V7FeO12F4 (Amm2)

The starting structure is that of V2O3F (Amm2), with the V on one of its sites replaced by Fe.

VASP relaxed the atoms and the lattice in PBE+U, with PBE PAW potentials (O, F, V_pv, Fe_pv), a 520 eV cutoff, Gaussian smearing of 0.05 eV, U = 3.25 eV on V d, U = 5.3 eV on Fe d and 2×5×5 k-points along the computed cell's own vectors. r2SCAN was run once at that geometry, with no U, from the same starting spins. The spins are collinear and spin–orbit coupling is left out, so no moment has an orbital part. An atom's moment is the part within a sphere round it, so the atoms' moments needn't add up to the cell's. In a test, such moments on V to Ni lay typically 0.2 to 0.4 μB from measured ordered moments. In a test, a search of spin orders like the one below ended with antiparallel spins for three in four known antiferromagnets, and with parallel ones for seven in eight ferromagnets.

Computing times, on virtual CPUs of a shared Intel Xeon server
Method | k-points | Work | Runs | Total CPU time
PBE+U (VASP) | 2×5×5 | 1 cell of 24 atoms, relaxed | 8 | 12 h
r2SCAN (VASP) | 2×5×5 | 1 cell of 24 atoms, fixed geometry | 1 | 2.5 h
A total includes any relaxation, mostly from another method's geometry, and further runs for band edges, spin states, other properties or references, whose cells and meshes can differ.

In a metal, r2SCAN tends to overstate moments. The PBE+U formation energy is against the pure elements, each relaxed by the same method but with no U on V or Fe. It includes the fitted corrections of Wang et al. (2021) that the Materials Project uses: −0.687 eV for each O, −0.462 eV for each F, −1.700 eV for each V and −2.256 eV for each Fe. In a test on known compounds, such values lay typically 0.05 eV per atom from measured enthalpies, and over 0.18 in one case of ten. It doesn't show whether the crystal is stable against other compounds.

The crystal is orthorhombic, Amm2 (No. 38), with a = 12.128 Å, b = 6.380 Å, c = 6.874 Å. These and the sites are of the conventional cell, and the computed one has 24 atoms.

Element | Site | Position | Spin moment in PBE+U (μB) | Spin moment in r2SCAN (μB)
O | 4c | 0.2492, 0, 0.8022 | −0.09 | −0.09
O | 2a | 0, 0, 0.8107 | 0.03 | 0.06
O | 8f | 0.3755, 0.1918, 0.4965 | −0.06 | −0.08
O | 8f | 0.1285, 0.2998, 0.0034 | 0.00 | 0.03
O | 2b | 1/2, 0, 0.1909 | −0.09 | −0.10
F | 2b | 1/2, 0, 0.7962 | 0.00 | 0.01
F | 4c | 0.2491, 0, 0.1953 | 0.01 | 0.01
F | 2a | 0, 0, 0.1955 | 0.03 | 0.04
V | 4c | 0.3745, 0, 0.9958 | 1.89 | 1.79
V | 4c | 0.1231, 0, 0.9857 | 1.54 | 1.50
V | 2b | 1/2, 0, 0.4492 | 1.18 | 1.28
V | 4c | 0.2514, 0, 0.5398 | 1.26 | 1.32
Fe | 2a | 0, 0, 0.5204 | 4.33 | 4.13

Net spin moment of the 24-atom cell: PBE+U gives 15.00 μB, r2SCAN gives 15.00 μB
Formation energy: PBE+U gives −2.558 eV/atom
Volume: PBE+U gives 11.08 Å³ per atom

In PBE+U the state given has parallel spins, and no gap or one of under 0.1 eV. Its spins started with sizes of 3 μB on V and 5 μB on Fe. The crystal was first relaxed from a start with parallel spins, and two other patterns of signs were then tried at that geometry. The first state is the one given. The nearest other had antiparallel spins that don't cancel, with a net moment of 3.00 μB for this cell, and lay 9 meV per atom of Fe or V above it. So small a difference leaves the true order open. The relaxation kept the symmetry of the atoms and their starting spins. Any distortions of under 0.02 Å were then averaged out.